Relaxed structures: TiMo3CN3

Shear strain was applied to TiMo3CN3 between [1-100] and [0001]. The strain is the decrease of the right angle between them, in hundredths of a radian. Only the atoms relaxed in the strained cells.

TiMo3CN3 (P3m1), relaxed in r2SCAN (VASP):
{"group": "P3m1", "cell": {"a": 2.876, "c": 11.212}, "sites": [["C", "1a", 0, 0, 0.1296], ["Mo", "1b", "1/3", "2/3", 0.0025], ["Mo", "1b", "1/3", "2/3", 0.2524], ["Mo", "1b", "1/3", "2/3", 0.7473], ["N", "1a", 0, 0, 0.3771], ["N", "1c", "2/3", "1/3", 0.6228], ["N", "1c", "2/3", "1/3", 0.8674], ["Ti", "1b", "1/3", "2/3", 0.5007]]}

TiMo3CN3 (P3m1), relaxed in LDA (SIESTA):
{"group": "P3m1", "cell": {"a": 2.842, "c": 11.111}, "sites": [["C", "1a", 0, 0, 0.1291], ["Mo", "1b", "1/3", "2/3", 0.0017], ["Mo", "1b", "1/3", "2/3", 0.2529], ["Mo", "1b", "1/3", "2/3", 0.7474], ["N", "1a", 0, 0, 0.3766], ["N", "1c", "2/3", "1/3", 0.6236], ["N", "1c", "2/3", "1/3", 0.8681], ["Ti", "1b", "1/3", "2/3", 0.5007]]}

TiMo3CN3 (P3m1), +1.12% shear strain between [1-100] and [0001], relaxed in r2SCAN (VASP):
{"group": "Cm", "cell": {"a": 4.981, "b": 2.876, "c": 11.212, "beta": 90.64}, "sites": [["C", "2a", 0.0001, 0, 0.1296], ["Mo", "2a", 0.1653, 0.5, 0.0025], ["Mo", "2a", 0.1663, 0.5, 0.7473], ["Mo", "2a", 0.1675, 0.5, 0.2524], ["N", "2a", 0.0011, 0, 0.3771], ["N", "2a", 0.3331, 0, 0.6229], ["N", "2a", 0.3333, 0, 0.8674], ["Ti", "2a", 0.1667, 0.5, 0.5007]]}

TiMo3CN3 (P3m1), +1.12% shear strain between [1-100] and [0001], relaxed in PBEsol (VASP):
{"group": "Cm", "cell": {"a": 4.942, "b": 2.853, "c": 11.158, "beta": 90.64}, "sites": [["C", "2a", 0.0002, 0, 0.129], ["Mo", "2a", 0.1654, 0.5, 0.002], ["Mo", "2a", 0.1663, 0.5, 0.7475], ["Mo", "2a", 0.1675, 0.5, 0.2526], ["N", "2a", 0.0011, 0, 0.3761], ["N", "2a", 0.3329, 0, 0.6241], ["N", "2a", 0.3332, 0, 0.8679], ["Ti", "2a", 0.1667, 0.5, 0.5007]]}

TiMo3CN3 (P3m1), +1.12% shear strain between [1-100] and [0001], relaxed in LDA (SIESTA):
{"group": "Cm", "cell": {"a": 4.924, "b": 2.843, "c": 11.109, "beta": 90.64}, "sites": [["C", "2a", 0.0001, 0, 0.129], ["Mo", "2a", 0.1655, 0.5, 0.0017], ["Mo", "2a", 0.1662, 0.5, 0.7474], ["Mo", "2a", 0.1675, 0.5, 0.2529], ["N", "2a", 0.0011, 0, 0.3766], ["N", "2a", 0.3329, 0, 0.6236], ["N", "2a", 0.3332, 0, 0.8681], ["Ti", "2a", 0.1668, 0.5, 0.5007]]}

TiMo3CN3 (P3m1), +2.25% shear strain between [1-100] and [0001], relaxed in r2SCAN (VASP):
{"group": "Cm", "cell": {"a": 4.982, "b": 2.876, "c": 11.212, "beta": 91.29}, "sites": [["C", "2a", 0.0003, 0, 0.1296], ["Mo", "2a", 0.164, 0.5, 0.0026], ["Mo", "2a", 0.1658, 0.5, 0.7473], ["Mo", "2a", 0.1684, 0.5, 0.2524], ["N", "2a", 0.0022, 0, 0.3771], ["N", "2a", 0.3327, 0, 0.6228], ["N", "2a", 0.3332, 0, 0.8673], ["Ti", "2a", 0.1667, 0.5, 0.5007]]}

TiMo3CN3 (P3m1), +2.25% shear strain between [1-100] and [0001], relaxed in PBEsol (VASP):
{"group": "Cm", "cell": {"a": 4.942, "b": 2.853, "c": 11.158, "beta": 91.29}, "sites": [["C", "2a", 0.0005, 0, 0.129], ["Mo", "2a", 0.1642, 0.5, 0.002], ["Mo", "2a", 0.1657, 0.5, 0.7475], ["Mo", "2a", 0.1685, 0.5, 0.2526], ["N", "2a", 0.0025, 0, 0.3761], ["N", "2a", 0.3323, 0, 0.6241], ["N", "2a", 0.333, 0, 0.8679], ["Ti", "2a", 0.1667, 0.5, 0.5007]]}

TiMo3CN3 (P3m1), +2.25% shear strain between [1-100] and [0001], relaxed in LDA (SIESTA):
{"group": "Cm", "cell": {"a": 4.924, "b": 2.843, "c": 11.109, "beta": 91.29}, "sites": [["C", "2a", 0.0005, 0, 0.129], ["Mo", "2a", 0.1644, 0.5, 0.0017], ["Mo", "2a", 0.1657, 0.5, 0.7474], ["Mo", "2a", 0.1684, 0.5, 0.2529], ["N", "2a", 0.0024, 0, 0.3766], ["N", "2a", 0.3323, 0, 0.6236], ["N", "2a", 0.333, 0, 0.8681], ["Ti", "2a", 0.1667, 0.5, 0.5007]]}

TiMo3CN3 (P3m1), +3.38% shear strain between [1-100] and [0001], relaxed in r2SCAN (VASP):
{"group": "Cm", "cell": {"a": 4.982, "b": 2.876, "c": 11.213, "beta": 91.94}, "sites": [["C", "2a", 0.0007, 0, 0.1296], ["Mo", "2a", 0.1627, 0.5, 0.0026], ["Mo", "2a", 0.1653, 0.5, 0.7473], ["Mo", "2a", 0.1694, 0.5, 0.2524], ["N", "2a", 0.0036, 0, 0.3771], ["N", "2a", 0.3321, 0, 0.6228], ["N", "2a", 0.333, 0, 0.8673], ["Ti", "2a", 0.1666, 0.5, 0.5008]]}

TiMo3CN3 (P3m1), +3.38% shear strain between [1-100] and [0001], relaxed in PBEsol (VASP):
{"group": "Cm", "cell": {"a": 4.942, "b": 2.853, "c": 11.159, "beta": 91.94}, "sites": [["C", "2a", 0.0008, 0, 0.129], ["Mo", "2a", 0.1631, 0.5, 0.0021], ["Mo", "2a", 0.1652, 0.5, 0.7475], ["Mo", "2a", 0.1694, 0.5, 0.2526], ["N", "2a", 0.0039, 0, 0.3761], ["N", "2a", 0.3315, 0, 0.6241], ["N", "2a", 0.3327, 0, 0.8678], ["Ti", "2a", 0.1667, 0.5, 0.5007]]}

TiMo3CN3 (P3m1), +3.38% shear strain between [1-100] and [0001], relaxed in LDA (SIESTA):
{"group": "Cm", "cell": {"a": 4.924, "b": 2.843, "c": 11.11, "beta": 91.94}, "sites": [["C", "2a", 0.0008, 0, 0.129], ["Mo", "2a", 0.1634, 0.5, 0.0018], ["Mo", "2a", 0.1652, 0.5, 0.7474], ["Mo", "2a", 0.1693, 0.5, 0.2529], ["N", "2a", 0.0039, 0, 0.3766], ["N", "2a", 0.3315, 0, 0.6236], ["N", "2a", 0.3326, 0, 0.8681], ["Ti", "2a", 0.1666, 0.5, 0.5007]]}
